Relaxed structures: Pd2NiSn4

Films of Pd2NiSn4 with (10-11) faces were cut to different thicknesses. Each has the bulk's composition, and bare surfaces. Indices refer to the conventional cell of the ordered crystal (R-3m). The in-plane lattice was held at the bulk's, and all atoms relaxed.

The (10-11) surface of Pd2NiSn4 (R-3m), 3.6 Å film, relaxed in r2SCAN:
7
Lattice="9.5373 0.0063 0 -0.9319 4.1056 0 0 0 15.694" pbc="T T F"
Sn 3.487 0.791 6.837
Sn 6.856 3.715 7.265
Pd 5.932 1.347 7.734
Ni 8.604 1.953 7.847
Pd 1.738 2.553 7.96
Sn 0.815 0.185 8.429
Sn 4.184 3.108 8.857

The (10-11) surface of Pd2NiSn4 (R-3m), 3.6 Å film, relaxed in PBEsol:
7
Lattice="9.4668 0 0 -0.9277 4.087 0 0 0 15.694" pbc="T T F"
Sn 3.465 0.787 6.839
Sn 6.801 3.692 7.256
Pd 5.892 1.338 7.751
Ni 8.539 1.938 7.847
Pd 1.719 2.539 7.943
Sn 0.811 0.184 8.438
Sn 4.146 3.09 8.855

The (10-11) surface of Pd2NiSn4 (R-3m), 7.2 Å film, relaxed in r2SCAN:
14
Lattice="9.5373 0.0063 0 -0.9319 4.1056 0 0 0 19.2923" pbc="T T F"
Sn 3.432 0.779 6.752
Sn 7.262 3.807 7.245
Pd 6.115 1.388 7.609
Pd 1.783 2.563 8.13
Sn 4.344 3.145 8.474
Ni 8.591 1.95 8.621
Sn 0.957 0.217 9.016
Sn 6.712 1.524 10.276
Ni 7.683 3.903 10.672
Sn 2.394 2.702 10.819
Pd 4.954 3.283 11.163
Pd 1.554 0.353 11.683
Sn 9.013 2.046 12.047
Sn 4.237 0.962 12.54

The (10-11) surface of Pd2NiSn4 (R-3m), 7.2 Å film, relaxed in PBEsol:
14
Lattice="9.4668 0 0 -0.9277 4.087 0 0 0 19.2923" pbc="T T F"
Sn 3.428 0.778 6.749
Sn 7.228 3.789 7.33
Pd 6.086 1.381 7.593
Pd 1.79 2.555 8.1
Sn 4.331 3.132 8.493
Ni 8.554 1.942 8.703
Sn 1.011 0.229 9.032
Sn 6.6 1.498 10.26
Ni 7.597 3.873 10.589
Sn 2.352 2.683 10.799
Pd 4.893 3.26 11.193
Pd 1.526 0.346 11.7
Sn 8.922 2.025 11.962
Sn 4.183 0.949 12.543

The (10-11) surface of Pd2NiSn4 (R-3m), 10.8 Å film, relaxed in r2SCAN:
21
Lattice="9.5373 0.0063 0 -0.9319 4.1056 0 0 0 22.8905" pbc="T T F"
Sn 3.337 0.757 6.828
Sn 7.216 3.797 6.935
Pd 6.083 1.381 7.553
Ni 8.595 1.951 8.13
Pd 1.611 2.524 8.119
Sn 4.324 3.14 8.452
Sn 0.639 0.145 9.216
Sn 7.108 1.614 10.158
Sn 2.353 2.693 10.663
Pd 5.105 3.317 11.096
Ni 7.671 3.9 11.445
Pd 1.631 0.37 11.795
Sn 4.383 0.995 12.227
Sn -0.373 2.074 12.733
Sn 6.097 3.542 13.675
Sn 2.411 0.547 14.438
Pd 5.125 1.163 14.772
Ni 7.678 1.743 14.76
Pd 0.652 2.307 15.337
Sn 8.125 4.003 15.955
Sn 3.399 2.93 16.062

The (10-11) surface of Pd2NiSn4 (R-3m), 10.8 Å film, relaxed in PBEsol:
21
Lattice="9.4668 0 0 -0.9277 4.087 0 0 0 22.8905" pbc="T T F"
Sn 3.294 0.748 6.861
Sn 7.148 3.771 6.955
Pd 6.031 1.369 7.542
Ni 8.538 1.938 8.116
Pd 1.594 2.511 8.123
Sn 4.299 3.125 8.481
Sn 0.631 0.143 9.233
Sn 7.055 1.601 10.146
Sn 2.322 2.676 10.668
Pd 5.071 3.3 11.093
Ni 7.611 3.876 11.445
Pd 1.613 0.366 11.797
Sn 4.361 0.99 12.223
Sn -0.371 2.065 12.745
Sn 6.052 3.523 13.657
Sn 2.385 0.541 14.41
Pd 5.09 1.155 14.767
Ni 7.612 1.728 14.774
Pd 0.653 2.297 15.349
Sn 8.075 3.982 15.936
Sn 3.39 2.918 16.03
